Crystal record: Au2AgAl (R-3m)

The starting structure is a calculated one from the Alexandria database (agm003165976).

How was it computed?
The geometry is from PBEsol (420 eV cutoff) under symmetry constraints. Values from the hybrid HSE06 follow a separate relaxation.

Computing times, on virtual CPUs of a shared AMD EPYC server
Method | k-points | One run
PBEsol | 15×15×15 | 65 s on 1 CPU
r2SCAN+D3(BJ) | 15×15×15 | 56 s on 1 CPU
HSE06 | 12×12×12 | 89 s on 12 CPUs
One run is the wall time to compute the 4-atom cell from scratch, at fixed geometry with those k-points, plus any analysis of its bands, orbitals and charges, which differs between methods.

The plasma energy is the unscreened one, from the bands' slopes on the Fermi surface, which was sampled on a fine grid of its own, and not on the k-mesh. It is not the plasmon's energy, which is shifted by transitions between bands. Among metals that have been measured, Drude fits to optical data mostly come within 10% of such values for simple and noble metals. They are up to about 40% lower for transition metals and their compounds, and lower still for strongly correlated ones. The mean over directions is a root mean square. Spin-orbit coupling can matter with Au: in tests on metals with 5d elements, it lowered the plasma energy by 5% typically and 17% at most. The resistivity is only the part that phonons cause in a perfect, ordered crystal, by the Boltzmann equation with harmonic phonons and no thermal expansion. In tests, half of 74 compounds measured 1.1 to 2 times r2SCAN's value, or 1.2 to 2.1 times PBEsol's, in part from their defects. A quarter measured more, carbides often several times as much, and a few about a third less than was computed. Spin-orbit coupling is left out, and can matter with Au: in tests with Ta, W, Re, Ir and Pt, leaving it out put the resistivity 4 to 36% low. The mean over directions is the inverse of the mean conductivity, and is near a polycrystal's value. HSE06 tends to make a metal's bands too wide and its moments too large, so a GGA is often nearer to measurement.

Where are the atoms?
The crystal is trigonal (R-3m). Its primitive cell in JSON:
{"lattice_angstrom": [[-1.4963, 2.5916, 0.0], [1.4963, 2.5916, 0.0], [-1.4963, -0.8639, -8.585]], "species": ["Al", "Ag", "Au", "Au"], "fractional": [[0.5, 0.0, 0.5], [0.0, 0.0, 0.0], [0.2435, 0.513, 0.2696], [0.7565, 0.487, 0.7304]]}

What does the calculation predict?
Property | Method and value
Formation energy (eV/atom) | PBEsol gives −0.194, HSE06 gives −0.183
Volume per atom (Å³) | PBEsol gives 16.65, HSE06 gives 17.14
Resistivity from phonons at 300 K (mean over directions), in μΩ cm | PBEsol gives 8.27
Drude plasma energy (mean over directions), in eV | PBEsol gives 6.22

It has no band gap in PBEsol. It has none in HSE06 either.

What is known of its stability?
At 0 K, PBEsol finds no imaginary vibration in a supercell of 500 atoms.